Relaxed structures: NiSi

Shear strain was applied to NiSi between [001] and [100]. The strain is the decrease of the right angle between them, in hundredths of a radian. Only the atoms relaxed in the strained cells.

NiSi (Pnma), +1.8% shear strain between [001] and [100], relaxed in r2SCAN (VASP):
{"group": "P2_1/m", "cell": {"a": 5.091, "b": 3.357, "c": 5.568, "beta": 91.03}, "sites": [["Ni", "2e", 0.0084, 0.75, 0.1898], ["Ni", "2e", 0.4923, 0.25, 0.6887], ["Si", "2e", 0.1797, 0.75, 0.5846], ["Si", "2e", 0.3218, 0.25, 0.0839]]}

NiSi (Pnma), +1.8% shear strain between [001] and [100], relaxed in PBEsol (Quantum ESPRESSO):
{"group": "P2_1/m", "cell": {"a": 5.084, "b": 3.371, "c": 5.512, "beta": 91.03}, "sites": [["Ni", "2e", 0.01, 0.75, 0.1877], ["Ni", "2e", 0.4908, 0.25, 0.6865], ["Si", "2e", 0.1791, 0.75, 0.5881], ["Si", "2e", 0.3223, 0.25, 0.0872]]}

NiSi (Pnma), +1.8% shear strain between [001] and [100], relaxed in OFR2 (VASP):
{"group": "P2_1/m", "cell": {"a": 5.088, "b": 3.355, "c": 5.562, "beta": 91.03}, "sites": [["Ni", "2e", 0.0086, 0.75, 0.1899], ["Ni", "2e", 0.4922, 0.25, 0.6888], ["Si", "2e", 0.1803, 0.75, 0.5848], ["Si", "2e", 0.3211, 0.25, 0.0841]]}

NiSi (Pnma), +3.6% shear strain between [001] and [100], relaxed in r2SCAN (VASP):
{"group": "P2_1/m", "cell": {"a": 5.092, "b": 3.357, "c": 5.568, "beta": 92.06}, "sites": [["Ni", "2e", 0.0089, 0.75, 0.1903], ["Ni", "2e", 0.4925, 0.25, 0.688], ["Si", "2e", 0.1802, 0.75, 0.5851], ["Si", "2e", 0.3228, 0.25, 0.0837]]}

NiSi (Pnma), +3.6% shear strain between [001] and [100], relaxed in PBEsol (Quantum ESPRESSO):
{"group": "P2_1/m", "cell": {"a": 5.084, "b": 3.371, "c": 5.512, "beta": 92.06}, "sites": [["Ni", "2e", 0.0105, 0.75, 0.1882], ["Ni", "2e", 0.491, 0.25, 0.6858], ["Si", "2e", 0.1796, 0.75, 0.5886], ["Si", "2e", 0.3232, 0.25, 0.087]]}

NiSi (Pnma), +3.6% shear strain between [001] and [100], relaxed in OFR2 (VASP):
{"group": "P2_1/m", "cell": {"a": 5.089, "b": 3.355, "c": 5.563, "beta": 92.06}, "sites": [["Ni", "2e", 0.0091, 0.75, 0.1903], ["Ni", "2e", 0.4925, 0.25, 0.6881], ["Si", "2e", 0.1809, 0.75, 0.5853], ["Si", "2e", 0.322, 0.25, 0.0839]]}

NiSi (Pnma), +5.4% shear strain between [001] and [100], relaxed in r2SCAN (VASP):
{"group": "P2_1/m", "cell": {"a": 5.093, "b": 3.357, "c": 5.569, "beta": 93.09}, "sites": [["Ni", "2e", 0.0094, 0.75, 0.1906], ["Ni", "2e", 0.4927, 0.25, 0.6872], ["Si", "2e", 0.1806, 0.75, 0.5858], ["Si", "2e", 0.3239, 0.25, 0.0835]]}

NiSi (Pnma), +5.4% shear strain between [001] and [100], relaxed in PBEsol (Quantum ESPRESSO):
{"group": "P2_1/m", "cell": {"a": 5.085, "b": 3.371, "c": 5.514, "beta": 93.09}, "sites": [["Ni", "2e", 0.0111, 0.75, 0.1886], ["Ni", "2e", 0.4912, 0.25, 0.6849], ["Si", "2e", 0.18, 0.75, 0.5894], ["Si", "2e", 0.3242, 0.25, 0.0868]]}

NiSi (Pnma), +5.4% shear strain between [001] and [100], relaxed in OFR2 (VASP):
{"group": "P2_1/m", "cell": {"a": 5.09, "b": 3.355, "c": 5.564, "beta": 93.09}, "sites": [["Ni", "2e", 0.0096, 0.75, 0.1907], ["Ni", "2e", 0.4927, 0.25, 0.6873], ["Si", "2e", 0.1813, 0.75, 0.5859], ["Si", "2e", 0.323, 0.25, 0.0838]]}
